Relaxed structures: LiIrPb2O6

One point defect at a time was put into LiIrPb2O6: O vacancy (1-fold site); Li interstitial. The perfect cell has 30 atoms. Its lattice was held, and the atoms relaxed.

A neutral Li interstitial in LiIrPb2O6 (R3), 30-atom cell, relaxed in r2SCAN:
{"group": "P-1", "cell": {"a": 5.587, "b": 5.587, "c": 13.938, "alpha": 90.0, "beta": 90.0, "gamma": 120.0}, "sites": [["Ir", "1a", 0, 0, 0], ["Ir", "2i", 0.3, 0.7679, 0.34], ["Li", "2i", 0.0414, 0.8535, 0.5436], ["Li", "2i", 0.3395, 0.6384, 0.8461], ["O", "2i", 0.0209, 0.5074, 0.7267], ["O", "2i", 0.0377, 0.8585, 0.4052], ["O", "2i", 0.098, 0.2339, 0.8901], ["O", "2i", 0.1217, 0.7715, 0.9312], ["O", "2i", 0.2731, 0.497, 0.4365], ["O", "2i", 0.3612, 0.2395, 0.0537], ["O", "2i", 0.3723, 0.0635, 0.2522], ["O", "2i", 0.3824, 0.9618, 0.5926], ["O", "2i", 0.4684, 0.3343, 0.7324], ["Pb", "2i", 0.0405, 0.9481, 0.7611], ["Pb", "2i", 0.3189, 0.6638, 0.0788], ["Pb", "2i", 0.3667, 0.5628, 0.6134]]}

A neutral Li interstitial in LiIrPb2O6 (R3), 30-atom cell, relaxed in PBEsol:
{"group": "P-1", "cell": {"a": 5.597, "b": 5.597, "c": 13.814, "alpha": 90.0, "beta": 90.0, "gamma": 120.0}, "sites": [["Ir", "1a", 0, 0, 0], ["Ir", "2i", 0.3017, 0.759, 0.3365], ["Li", "2i", 0.0403, 0.8572, 0.5452], ["Li", "2i", 0.34, 0.6393, 0.8453], ["O", "2i", 0.0203, 0.5128, 0.7291], ["O", "2i", 0.0535, 0.8598, 0.4038], ["O", "2i", 0.0743, 0.2551, 0.8969], ["O", "2i", 0.1969, 0.8551, 0.9261], ["O", "2i", 0.2675, 0.4922, 0.4343], ["O", "2i", 0.3397, 0.2587, 0.061], ["O", "2i", 0.3748, 0.0454, 0.2458], ["O", "2i", 0.3778, 0.9783, 0.5975], ["O", "2i", 0.4754, 0.3491, 0.7391], ["Pb", "2i", 0.037, 0.9547, 0.7636], ["Pb", "2i", 0.3448, 0.6937, 0.0817], ["Pb", "2i", 0.3637, 0.5698, 0.6121]]}
